Crystal record: LaBiS (P4/nmm)

LaBiS was modelled from LaAsS (Pnma) by replacing As by Bi.

Structure relaxed by PBEsol in the program VASP. Also run on that structure: the hybrid HSE06 (VASP) and r2SCAN (VASP). Relaxed separately: the machine-learned potential PET-MAD-S 1.6.

Computing times, on virtual CPUs of a shared Intel Xeon server
Method | k-points | One run
PBEsol (VASP) | 2×8×8 | 2.7 min on 12 CPUs
r2SCAN (VASP) | 2×8×8 | 7.2 min on 6 CPUs
mBEEF (VASP) | 2×8×8 | 2.4 min on 12 CPUs
HSE06 (VASP) | 2×8×8 | 48 min on 16 CPUs
PET-MAD-S 1.6 | n/a | under 1 s on 1 CPU
One run is the wall time to compute the 12-atom cell from scratch, at fixed geometry with those k-points, plus any analysis of its bands, orbitals and charges, which differs between methods. HSE06 (VASP) takes its exact exchange from every second k-point along each axis.

The formation energy's elemental references include the S8 molecule. Optical values are for the mean permittivity over polarisations, from direct transitions, broadened by 0.1 eV or more, and lack excitons, local fields and phonons. They have a k-mesh of their own (4×12×12), which can leave them a few per cent off. Free electrons have Gaussian fillings of 0.2 eV here, and an assumed damping of 0.1 eV. In tests on known metals, the reflectance of orange or red light was typically 5 points off, but up to 30 in coloured ones such as copper and gold. In tests on known crystals, the index and extinction at 193 nm were typically 0.1 off, and at times 0.6. HSE06 tends to make a metal's bands too wide and its moments too large, so a GGA is often nearer to measurement. The density of states is a broadened average over interpolated bands, and can be 20% or more from the value at the Fermi level itself.

The crystal is tetragonal (P4/nmm). Its 12-atom cell in POSCAR format:
LaBiS
1.0
17.9255 0 0
0 4.2497 0
0 0 4.2491
S Bi La
4 4 4
Direct
0.3156 0.25 0.25
0.6844 0.75 0.75
0.1844 0.75 0.75
0.8156 0.25 0.25
0 0.25 0.75
0 0.75 0.25
0.5 0.75 0.25
0.5 0.25 0.75
0.1572 0.25 0.25
0.8428 0.75 0.75
0.3428 0.75 0.75
0.6572 0.25 0.25

Property | Method and value
Formation energy (eV/atom) | PBEsol gives −1.519, PET-MAD-S 1.6 gives −1.710
Volume per atom (Å³) | PBEsol gives 26.97, PET-MAD-S 1.6 gives 28.44
Reflectance at 589 nm (%) | PBEsol gives 35.7, r2SCAN gives 36.8
Refractive index at 589 nm | PBEsol gives 2.36, r2SCAN gives 1.84
Extinction coefficient at 193 nm | PBEsol gives 2.33, r2SCAN gives 2.17
Density of states within 0.4 eV of E_F (states/eV per atom) | PBEsol gives 0.21, HSE06 gives 0.12, r2SCAN gives 0.16

It has no band gap in PBEsol, and the states at the Fermi level are mainly Bi p. It has none in HSE06 either. With 3×11×11 k-points in place of 2×8×8, PBEsol gives a refractive index at 589 nm of 2.63 and a density of states within 0.4 eV of E_F of 0.17 states/eV per atom.

At 0 K, PET-MAD-S 1.6 finds a vibration that is very soft or unstable.